Relaxed structures: Li3In

One point defect at a time was put into Li3In: Li vacancy (site 1 of 2); Li vacancy (site 2 of 2); In vacancy. The perfect cell has 32 atoms. Its lattice was held, and the atoms relaxed.

Li3In (I4/mmm), relaxed in r2SCAN (VASP):
{"group": "I4/mmm", "cell": {"a": 4.195, "c": 8.332}, "sites": [["In", "2a", 0, 0, 0], ["Li", "2b", 0, 0, 0.5], ["Li", "4d", 0, 0.5, 0.25]]}

A neutral Li vacancy (site 1 of 2) in Li3In (I4/mmm), 32-atom cell, relaxed in r2SCAN (VASP):
{"group": "I-4m2", "cell": {"a": 8.39, "c": 16.665}, "sites": [["In", "8i", 0, 0.2401, 0.3703], ["In", "8i", 0, 0.2434, 0.8789], ["Li", "2a", 0, 0, 0], ["Li", "2b", 0, 0, 0.5], ["Li", "2c", 0, 0.5, 0.25], ["Li", "4e", 0, 0, 0.2465], ["Li", "4f", 0, 0.5, 0.0046], ["Li", "8g", 0.2456, 0.2456, 0.5], ["Li", "8h", 0.2386, 0.2614, 0.75], ["Li", "8i", 0, 0.2548, 0.1295], ["Li", "8i", 0, 0.2644, 0.6282]]}

A neutral Li vacancy (site 1 of 2) in Li3In (I4/mmm), 32-atom cell, relaxed in PBE (GPAW):
{"group": "I-4m2", "cell": {"a": 8.43, "c": 16.675}, "sites": [["In", "8i", 0, 0.2427, 0.3714], ["In", "8i", 0, 0.2462, 0.8776], ["Li", "2a", 0, 0, 0], ["Li", "2b", 0, 0, 0.5], ["Li", "2c", 0, 0.5, 0.25], ["Li", "4e", 0, 0, 0.2468], ["Li", "4f", 0, 0.5, 0.003], ["Li", "8g", 0.2459, 0.2459, 0.5], ["Li", "8h", 0.2436, 0.2564, 0.75], ["Li", "8i", 0, 0.2536, 0.1275], ["Li", "8i", 0, 0.2614, 0.6287]]}

A neutral Li vacancy (site 2 of 2) in Li3In (I4/mmm), 32-atom cell, relaxed in r2SCAN (VASP):
{"group": "I4/mmm", "cell": {"a": 8.39, "c": 16.665}, "sites": [["In", "4d", 0, 0.5, 0.25], ["In", "4e", 0, 0, 0.2494], ["In", "8h", 0.2474, 0.2474, 0], ["Li", "2a", 0, 0, 0], ["Li", "4c", 0, 0.5, 0], ["Li", "8f", 0.25, 0.25, 0.25], ["Li", "16n", 0, 0.2444, 0.3786], ["Li", "16n", 0, 0.2509, 0.1248]]}

A neutral Li vacancy (site 2 of 2) in Li3In (I4/mmm), 32-atom cell, relaxed in PBE (GPAW):
{"group": "I4/mmm", "cell": {"a": 8.43, "c": 16.675}, "sites": [["In", "4d", 0, 0.5, 0.25], ["In", "4e", 0, 0, 0.2479], ["In", "8h", 0.2496, 0.2496, 0.5], ["Li", "2a", 0, 0, 0], ["Li", "4c", 0, 0.5, 0], ["Li", "8f", 0.25, 0.25, 0.25], ["Li", "16n", 0, 0.2438, 0.3775], ["Li", "16n", 0, 0.2523, 0.1241]]}

A neutral In vacancy in Li3In (I4/mmm), 32-atom cell, relaxed in r2SCAN (VASP):
{"group": "I4/mmm", "cell": {"a": 8.39, "c": 16.665}, "sites": [["In", "2b", 0, 0, 0.5], ["In", "4c", 0, 0.5, 0], ["In", "8f", 0.25, 0.25, 0.25], ["Li", "4d", 0, 0.5, 0.25], ["Li", "4e", 0, 0, 0.2558], ["Li", "8h", 0.2473, 0.2473, 0], ["Li", "16n", 0, 0.2522, 0.3781], ["Li", "16n", 0, 0.2576, 0.1261]]}

A neutral In vacancy in Li3In (I4/mmm), 32-atom cell, relaxed in PBE (GPAW):
{"group": "I4/mmm", "cell": {"a": 8.43, "c": 16.675}, "sites": [["In", "2b", 0, 0, 0.5], ["In", "4c", 0, 0.5, 0], ["In", "8f", 0.25, 0.25, 0.25], ["Li", "4d", 0, 0.5, 0.25], ["Li", "4e", 0, 0, 0.2551], ["Li", "8h", 0.2466, 0.2466, 0], ["Li", "16n", 0, 0.2519, 0.3782], ["Li", "16n", 0, 0.2548, 0.1264]]}
